Relaxed structures: LaAg2Sn

Films of LaAg2Sn were cut with (10-10) or (11-20) faces. Each has the bulk's composition, and bare surfaces. Indices refer to the conventional cell of the ordered crystal (P63/mmc). The in-plane lattice was held at the bulk's, and all atoms relaxed.

The (10-10) surface of LaAg2Sn (P63/mmc), 12.4 Å film, relaxed in r2SCAN:
24
Lattice="4.8123 0 0 0 9.637 0 0 0 24.0134" pbc="T T F"
Ag 0 5.806 6.619
Ag 0 8.649 6.619
La 0 2.409 6.657
Sn 2.406 0.181 7.624
Sn 2.406 4.637 7.624
Ag 0 0.927 9.315
Ag 0 3.892 9.315
La 0 7.228 9.368
Ag 2.406 5.617 10.388
Ag 2.406 8.839 10.388
La 2.406 2.409 10.81
Sn 0 0 12.007
Sn 0 4.819 12.007
La 2.406 7.228 13.204
Ag 2.406 0.798 13.626
Ag 2.406 4.02 13.626
La 0 2.409 14.645
Ag 0 5.745 14.698
Ag 0 8.71 14.698
Sn 2.406 5 16.389
Sn 2.406 9.456 16.389
Ag 0 0.988 17.394
Ag 0 3.831 17.394
La 0 7.228 17.357

The (10-10) surface of LaAg2Sn (P63/mmc), 12.4 Å film, relaxed in PBEsol:
24
Lattice="4.7731 0 0 0 9.4074 0 0 0 24.0134" pbc="T T F"
La 0 2.352 6.665
Ag 0 5.662 6.675
Ag 0 8.449 6.675
Sn 2.387 0.223 7.682
Sn 2.387 4.48 7.682
Ag 0 0.902 9.325
Ag 0 3.802 9.325
La 0 7.056 9.386
Ag 2.387 5.49 10.409
Ag 2.387 8.621 10.409
La 2.387 2.352 10.826
Sn 0 0 12.007
Sn 0 4.704 12.007
La 2.387 7.056 13.188
Ag 2.387 0.786 13.605
Ag 2.387 3.918 13.605
La 0 2.352 14.627
Ag 0 5.605 14.688
Ag 0 8.506 14.688
Sn 2.387 4.927 16.332
Sn 2.387 9.184 16.332
Ag 0 0.958 17.338
Ag 0 3.745 17.338
La 0 7.056 17.348

The (11-20) surface of LaAg2Sn (P63/mmc), 11.9 Å film, relaxed in r2SCAN:
40
Lattice="9.637 0 0 0 8.3352 0 0 0 22.5379" pbc="T T F"
Ag 0.928 1.268 6.373
Ag 3.891 1.268 6.373
Ag 5.746 7.068 6.373
Ag 8.709 7.068 6.373
La 7.228 1.73 6.476
Sn 0 4.168 6.534
Sn 4.819 4.168 6.534
La 2.409 6.605 6.476
La 2.409 2.746 8.738
La 7.228 5.589 8.738
Sn 0 0 8.862
Sn 4.819 0 8.862
Ag 5.72 2.797 8.936
Ag 8.736 2.797 8.936
Ag 0.901 5.539 8.936
Ag 3.917 5.539 8.936
La 7.228 1.314 11.269
Ag 0.926 1.468 11.269
Ag 3.892 1.468 11.269
Sn 0 4.168 11.269
Sn 4.819 4.168 11.269
Ag 5.745 6.868 11.269
Ag 8.711 6.868 11.269
La 2.409 7.021 11.269
Ag 5.72 2.797 13.602
Ag 8.736 2.797 13.602
Ag 0.901 5.539 13.602
Ag 3.917 5.539 13.602
Sn 0 0 13.676
Sn 4.819 0 13.676
La 2.409 2.746 13.8
La 7.228 5.589 13.8
Sn 0 4.168 16.004
Sn 4.819 4.168 16.004
La 7.228 1.73 16.062
La 2.409 6.605 16.062
Ag 0.928 1.268 16.164
Ag 3.891 1.268 16.164
Ag 5.746 7.068 16.164
Ag 8.709 7.068 16.164

The (11-20) surface of LaAg2Sn (P63/mmc), 11.9 Å film, relaxed in PBEsol:
40
Lattice="9.4074 0 0 0 8.2672 0 0 0 22.5379" pbc="T T F"
Ag 0.889 1.287 6.389
Ag 3.814 1.287 6.389
Ag 5.593 6.98 6.389
Ag 8.518 6.98 6.389
La 7.056 1.611 6.555
Sn 0 4.134 6.565
Sn 4.704 4.134 6.565
La 2.352 6.656 6.555
La 2.352 2.689 8.751
La 7.056 5.578 8.751
Sn 0 0 8.876
Sn 4.704 0 8.876
Ag 5.587 2.791 8.952
Ag 8.524 2.791 8.952
Ag 0.884 5.476 8.952
Ag 3.82 5.476 8.952
La 7.056 1.292 11.269
Ag 0.893 1.456 11.269
Ag 3.81 1.456 11.269
Sn 0 4.134 11.269
Sn 4.704 4.134 11.269
Ag 5.597 6.812 11.269
Ag 8.514 6.812 11.269
La 2.352 6.975 11.269
Ag 5.587 2.791 13.586
Ag 8.524 2.791 13.586
Ag 0.884 5.476 13.586
Ag 3.82 5.476 13.586
Sn 0 0 13.662
Sn 4.704 0 13.662
La 2.352 2.689 13.787
La 7.056 5.578 13.787
La 7.056 1.611 15.983
Sn 0 4.134 15.973
Sn 4.704 4.134 15.973
La 2.352 6.656 15.983
Ag 0.889 1.287 16.149
Ag 3.814 1.287 16.149
Ag 5.593 6.98 16.149
Ag 8.518 6.98 16.149
